Relaxed structures: CoAuNi2Si4

Biaxial strain was applied to CoAuNi2Si4 in the (001) plane. Positive strain is tensile. Indices refer to the conventional cell of the ordered crystal (Pm). The atoms and the rest of the lattice relaxed, so that the only stress is the imposed one.

CoAuNi2Si4 (Pm), relaxed in r2SCAN (VASP):
{"group": "Pm", "cell": {"a": 5.248, "b": 3.44, "c": 5.736, "beta": 90.72}, "sites": [["Au", "1b", 0.9929, 0.5, 0.8164], ["Co", "1b", 0.4956, 0.5, 0.687], ["Ni", "1a", 0.0018, 0, 0.2022], ["Ni", "1a", 0.515, 0, 0.3063], ["Si", "1a", 0.2089, 0, 0.5647], ["Si", "1a", 0.6451, 0, 0.9226], ["Si", "1b", 0.3376, 0.5, 0.0975], ["Si", "1b", 0.8031, 0.5, 0.4033]]}

CoAuNi2Si4 (Pm), -1% biaxial strain in the (001) plane, relaxed in PBEsol (VASP):
{"group": "Pm", "cell": {"a": 5.185, "b": 3.403, "c": 5.753, "beta": 90.68}, "sites": [["Au", "1b", 0.9915, 0.5, 0.8169], ["Co", "1b", 0.4946, 0.5, 0.6858], ["Ni", "1a", 0.0048, 0, 0.1986], ["Ni", "1a", 0.5174, 0, 0.3071], ["Si", "1a", 0.2077, 0, 0.5644], ["Si", "1a", 0.6443, 0, 0.9224], ["Si", "1b", 0.3333, 0.5, 0.1013], ["Si", "1b", 0.8064, 0.5, 0.4034]]}

CoAuNi2Si4 (Pm), -2% biaxial strain in the (001) plane, relaxed in PBEsol (VASP):
{"group": "Pm", "cell": {"a": 5.132, "b": 3.369, "c": 5.817, "beta": 90.71}, "sites": [["Au", "1b", 0.9919, 0.5, 0.8157], ["Co", "1b", 0.4948, 0.5, 0.6863], ["Ni", "1a", 0.0054, 0, 0.1985], ["Ni", "1a", 0.5175, 0, 0.3062], ["Si", "1a", 0.2077, 0, 0.5621], ["Si", "1a", 0.6441, 0, 0.9248], ["Si", "1b", 0.3312, 0.5, 0.1008], ["Si", "1b", 0.8074, 0.5, 0.4056]]}

CoAuNi2Si4 (Pm), -3% biaxial strain in the (001) plane, relaxed in PBEsol (VASP):
{"group": "Pm", "cell": {"a": 5.08, "b": 3.335, "c": 5.884, "beta": 90.76}, "sites": [["Au", "1b", 0.9925, 0.5, 0.8144], ["Co", "1b", 0.4952, 0.5, 0.6868], ["Ni", "1a", 0.0057, 0, 0.1987], ["Ni", "1a", 0.5175, 0, 0.3051], ["Si", "1a", 0.2079, 0, 0.5598], ["Si", "1a", 0.6439, 0, 0.9271], ["Si", "1b", 0.329, 0.5, 0.1003], ["Si", "1b", 0.8083, 0.5, 0.4078]]}

CoAuNi2Si4 (Pm), -3% biaxial strain in the (001) plane, relaxed in r2SCAN (VASP):
{"group": "Pm", "cell": {"a": 5.091, "b": 3.337, "c": 5.919, "beta": 90.76}, "sites": [["Au", "1b", 0.9933, 0.5, 0.8126], ["Co", "1b", 0.4957, 0.5, 0.6887], ["Ni", "1a", 0.0049, 0, 0.2018], ["Ni", "1a", 0.5158, 0, 0.3035], ["Si", "1a", 0.2088, 0, 0.5583], ["Si", "1a", 0.6447, 0, 0.9293], ["Si", "1b", 0.3304, 0.5, 0.0966], ["Si", "1b", 0.8064, 0.5, 0.4091]]}

CoAuNi2Si4 (Pm), -3% biaxial strain in the (001) plane, other dimensions held, relaxed in PBEsol (VASP):
{"group": "Pm", "cell": {"a": 5.08, "b": 3.335, "c": 5.689, "beta": 90.64}, "sites": [["Au", "1b", 0.9905, 0.5, 0.8178], ["Co", "1b", 0.4932, 0.5, 0.6844], ["Ni", "1a", 0.0068, 0, 0.1953], ["Ni", "1a", 0.5197, 0, 0.3094], ["Si", "1a", 0.2044, 0, 0.5627], ["Si", "1a", 0.6416, 0, 0.9231], ["Si", "1b", 0.3335, 0.5, 0.1033], ["Si", "1b", 0.8102, 0.5, 0.4039]]}
